Relaxed structures: NiBi2

In NiBi2, one Bi atom in 16 was replaced by As, Sb or Pb. All runs used one cell of 24 atoms, in which the atoms and the lattice relaxed.

NiBi2 (Pa-3), relaxed in PBEsol:
{"group": "Pa-3", "cell": {"a": 6.475}, "sites": [["Bi", "8c", 0.1372, 0.6372, 0.8628], ["Ni", "4a", 0, 0, 0]]}

As substituting for Bi in NiBi2 (Pa-3), 1 in 16, relaxed in r2SCAN:
{"group": "R3", "cell": {"a": 9.143, "c": 22.687}, "sites": [["As", "3a", 0, 0, 0.1848], ["Bi", "3a", 0, 0, 0.3107], ["Bi", "3a", 0, 0, 0.684], ["Bi", "3a", 0, 0, 0.8194], ["Bi", "9b", 0.013, 0.7555, 0.9386], ["Bi", "9b", 0.016, 0.7583, 0.4387], ["Bi", "9b", 0.0926, 0.4072, 0.2273], ["Bi", "9b", 0.0945, 0.4146, 0.728], ["Ni", "3a", 0, 0, 0.4998], ["Ni", "3a", 0, 0, 0.9989], ["Ni", "9b", 0.0004, 0.4985, 0.0001], ["Ni", "9b", 0.1778, 0.8187, 0.8349]]}

As substituting for Bi in NiBi2 (Pa-3), 1 in 16, relaxed in PBEsol:
{"group": "R3", "cell": {"a": 9.049, "c": 22.534}, "sites": [["As", "3a", 0, 0, 0.1837], ["Bi", "3a", 0, 0, 0.3113], ["Bi", "3a", 0, 0, 0.6832], ["Bi", "3a", 0, 0, 0.8205], ["Bi", "9b", 0.0149, 0.7564, 0.9388], ["Bi", "9b", 0.0193, 0.7607, 0.4387], ["Bi", "9b", 0.0938, 0.4052, 0.2269], ["Bi", "9b", 0.0966, 0.4139, 0.7281], ["Ni", "3a", 0, 0, 0.4999], ["Ni", "3a", 0, 0, 0.9986], ["Ni", "9b", 0.0006, 0.4975, 0.0002], ["Ni", "9b", 0.1769, 0.817, 0.8348]]}

Sb substituting for Bi in NiBi2 (Pa-3), 1 in 16, relaxed in r2SCAN:
{"group": "R3", "cell": {"a": 9.195, "c": 22.708}, "sites": [["Bi", "3a", 0, 0, 0.1816], ["Bi", "3a", 0, 0, 0.3167], ["Bi", "3a", 0, 0, 0.6846], ["Bi", "9b", 0.0136, 0.2549, 0.9391], ["Bi", "9b", 0.0153, 0.2572, 0.4391], ["Bi", "9b", 0.0898, 0.6805, 0.7278], ["Bi", "9b", 0.0908, 0.6812, 0.2278], ["Ni", "3a", 0, 0, 0.0005], ["Ni", "3a", 0, 0, 0.5002], ["Ni", "9b", 0.0001, 0.4994, 0], ["Ni", "9b", 0.0094, 0.5051, 0.4996], ["Sb", "3a", 0, 0, 0.8166]]}

Sb substituting for Bi in NiBi2 (Pa-3), 1 in 16, relaxed in PBEsol:
{"group": "R3", "cell": {"a": 9.112, "c": 22.499}, "sites": [["Bi", "3a", 0, 0, 0.1807], ["Bi", "3a", 0, 0, 0.3176], ["Bi", "3a", 0, 0, 0.6836], ["Bi", "9b", 0.0158, 0.2557, 0.9393], ["Bi", "9b", 0.018, 0.2587, 0.4395], ["Bi", "9b", 0.0909, 0.6827, 0.7275], ["Bi", "9b", 0.0923, 0.6843, 0.2275], ["Ni", "3a", 0, 0, 0.0007], ["Ni", "3a", 0, 0, 0.5002], ["Ni", "9b", 0.0001, 0.4991, 0.9999], ["Ni", "9b", 0.0094, 0.5054, 0.4996], ["Sb", "3a", 0, 0, 0.8175]]}

Pb substituting for Bi in NiBi2 (Pa-3), 1 in 16, relaxed in r2SCAN:
{"group": "R3", "cell": {"a": 9.253, "c": 22.599}, "sites": [["Bi", "3a", 0, 0, 0.3181], ["Bi", "3a", 0, 0, 0.6823], ["Bi", "3a", 0, 0, 0.8177], ["Bi", "9b", 0.0129, 0.7566, 0.9388], ["Bi", "9b", 0.0135, 0.7574, 0.4394], ["Bi", "9b", 0.0893, 0.4076, 0.2275], ["Bi", "9b", 0.0908, 0.4105, 0.728], ["Ni", "3a", 0, 0, 0], ["Ni", "3a", 0, 0, 0.5008], ["Ni", "9b", 0.0003, 0.5001, 0.0002], ["Ni", "9b", 0.0033, 0.5017, 0.4997], ["Pb", "3a", 0, 0, 0.1804]]}

Pb substituting for Bi in NiBi2 (Pa-3), 1 in 16, relaxed in PBEsol:
{"group": "R3", "cell": {"a": 9.167, "c": 22.379}, "sites": [["Bi", "3a", 0, 0, 0.3192], ["Bi", "3a", 0, 0, 0.6813], ["Bi", "3a", 0, 0, 0.8186], ["Bi", "9b", 0.0154, 0.7576, 0.9392], ["Bi", "9b", 0.016, 0.7587, 0.4398], ["Bi", "9b", 0.0904, 0.4061, 0.2271], ["Bi", "9b", 0.0917, 0.4091, 0.7275], ["Ni", "3a", 0, 0, 0.5009], ["Ni", "3a", 0, 0, 0.9999], ["Ni", "9b", 0.0002, 0.5002, 0.0002], ["Ni", "9b", 0.0028, 0.5015, 0.4997], ["Pb", "3a", 0, 0, 0.1793]]}
